Relaxed structures: Ge5Si3C2

Films of Ge5Si3C2 with (11-20) faces were cut to different thicknesses. Each has the bulk's composition, and bare surfaces. The in-plane lattice was held at the bulk's, and all atoms relaxed.

The (11-20) surface of Ge5Si3C2 (R3m), 3.6 Å film, relaxed in PBEsol (Quantum ESPRESSO):
20
Lattice="15.3312 0.0003 0 -0.8557 6.2143 0 0 0 14.8109" pbc="T T F"
Ge 10.138 0.332 5.83
Ge 6.944 5.53 5.835
Si 12.348 3.539 6.027
Si 10.483 2.46 7.02
Ge 13.67 2.147 7.331
C 4.314 3.337 7.293
Si 1.277 1.137 7.438
Ge 3.582 1.638 7.441
C 0.234 2.565 7.448
Ge 6.197 3.727 7.354
Si 0.849 4.244 7.373
Ge 3.154 4.746 7.37
C -0.194 5.672 7.363
C 4.742 0.23 7.518
Ge 6.624 0.62 7.457
Ge 13.242 5.254 7.48
Si 10.055 5.567 7.791
Si 12.776 0.432 8.784
Ge 7.372 2.423 8.976
Ge 9.71 3.439 8.981

The (11-20) surface of Ge5Si3C2 (R3m), 5.4 Å film, relaxed in PBEsol (Quantum ESPRESSO):
30
Lattice="15.3312 0.0003 0 -0.8557 6.2143 0 0 0 16.6218" pbc="T T F"
Ge 7.266 0.187 5.886
Ge 9.834 0.166 5.962
Si 13.035 2.58 5.992
Si 10.801 2.202 6.742
Ge 13.41 4.915 6.659
Ge 5.946 4.119 6.783
Ge 3.694 1.548 6.891
C -0.131 5.556 6.961
Si 1.259 1.139 7.084
C 4.237 3.42 7.557
Si 10.618 0.077 8.311
C 4.569 0.41 8.311
Ge 6.563 0.405 8.311
Ge 13.774 2.282 8.311
C 0.436 2.431 8.311
Ge 7.433 2.846 8.311
Ge 9.709 3.718 8.311
Si 0.648 4.455 8.311
Ge 2.983 4.789 8.311
Si 12.122 6.16 8.311
C 4.237 3.42 9.065
Si 1.259 1.139 9.538
Ge 3.694 1.548 9.73
C -0.131 5.556 9.661
Ge 5.946 4.119 9.839
Si 10.801 2.202 9.88
Ge 13.41 4.915 9.963
Si 13.035 2.58 10.63
Ge 7.266 0.187 10.735
Ge 9.834 0.166 10.659

The (11-20) surface of Ge5Si3C2 (R3m), 7.2 Å film, relaxed in PBEsol (Quantum ESPRESSO):
40
Lattice="15.3312 0.0003 0 -0.8557 6.2143 0 0 0 18.4327" pbc="T T F"
Ge 9.72 0.291 5.822
Ge 7.152 0.353 5.846
Si 13.072 2.636 5.85
Si 10.813 2.257 6.61
Ge 5.744 4.209 6.57
Ge 3.769 1.497 6.824
Ge 13.528 4.817 6.794
C 4.125 3.423 7.148
C -0.034 5.474 7.213
Si 1.401 1 7.363
Ge 7.239 2.927 8.068
Ge 9.592 3.65 8.149
Si 9.884 6.093 8.059
Ge 13.787 2.15 8.17
Ge 6.501 0.53 8.297
C 0.461 2.319 8.317
Si 12.215 6.11 8.279
C 4.52 0.406 8.416
Si 0.802 4.32 8.422
Ge 3.226 4.577 8.458
Si 1.23 1.213 10.011
Ge 3.654 1.469 9.975
C 4.093 3.513 10.017
Ge 6.074 3.637 10.135
C 0.033 5.426 10.116
Si 12.642 3.003 10.153
Ge 10.02 0.543 10.284
Ge 13.359 5.257 10.263
Si 10.312 2.985 10.374
Ge 6.811 6.034 10.364
Si 0.973 4.107 11.07
C 0.394 2.366 11.22
C 4.553 0.316 11.285
Ge 13.956 1.71 11.638
Ge 3.342 4.604 11.608
Si 10.385 5.365 11.823
Ge 6.171 1.102 11.863
Ge 9.292 3.398 12.61
Ge 6.724 3.46 12.587
Si 12.644 5.743 12.583
